Relaxed structures: InGa3S4

The amount of Ge in InGa3S4 was varied, by putting it in place of one Ga atom (site 3 of 3) in cells of 32 and 16 atoms. In each cell the atoms and the lattice relaxed.

InGa3S4 (P3m1), relaxed in PBE+D3(BJ) (VASP):
{"group": "P3m1", "cell": {"a": 3.655, "c": 15.601}, "sites": [["Ga", "1a", 0, 0, 0.09], ["Ga", "1c", "2/3", "1/3", 0.4197], ["Ga", "1c", "2/3", "1/3", 0.5767], ["In", "1a", 0, 0, 0.9219], ["S", "1b", "1/3", "2/3", 0.3517], ["S", "1b", "1/3", "2/3", 0.6443], ["S", "1c", "2/3", "1/3", 0.158], ["S", "1c", "2/3", "1/3", 0.8376]]}

Ge substituting for Ga (site 3 of 3) in InGa3S4 (P3m1), 8.33% Ge, relaxed in PBE+D3(BJ) (VASP):
{"group": "P3m1", "cell": {"a": 7.345, "c": 15.56}, "sites": [["Ga", "1a", 0, 0, 0.5789], ["Ga", "1c", "2/3", "1/3", 0.0905], ["Ga", "3d", 0, 0.5, 0.4209], ["Ga", "3d", 0.1667, 0.3334, 0.0902], ["Ga", "3d", 0.5002, 0.0004, 0.5781], ["Ge", "1a", 0, 0, 0.4117], ["In", "1c", "2/3", "1/3", 0.9217], ["In", "3d", 0.1665, 0.333, 0.9216], ["S", "1a", 0, 0, 0.1581], ["S", "1a", 0, 0, 0.8373], ["S", "1b", "1/3", "2/3", 0.3526], ["S", "1b", "1/3", "2/3", 0.6448], ["S", "3d", 0, 0.5, 0.8377], ["S", "3d", 0.0003, 0.5002, 0.1579], ["S", "3d", 0.3355, 0.1677, 0.6456], ["S", "3d", 0.3478, 0.1739, 0.3495]]}

Ge substituting for Ga (site 3 of 3) in InGa3S4 (P3m1), 16.7% Ge, relaxed in PBE+D3(BJ) (VASP):
16
Lattice="1.8462 -3.1976 0 -3.6923 0 0 0 0 -30.9926" pbc="T T T"
In 0 0 -29.778
S 0 -2.132 -28.484
S -1.846 -1.066 -25.487
Ga 0 -2.132 -24.451
Ga 0 -2.132 -22
S -1.846 -1.066 -20.957
S 0 -2.132 -17.946
Ga 0 0 -16.904
In 0 0 -14.279
S 0 -2.132 -12.981
S -1.846 -1.066 -10.012
Ga 0 -2.132 -8.972
Ge 0 -2.132 -6.421
S -1.846 -1.066 -5.399
S 0 -2.132 -2.459
Ga 0 0 -1.41
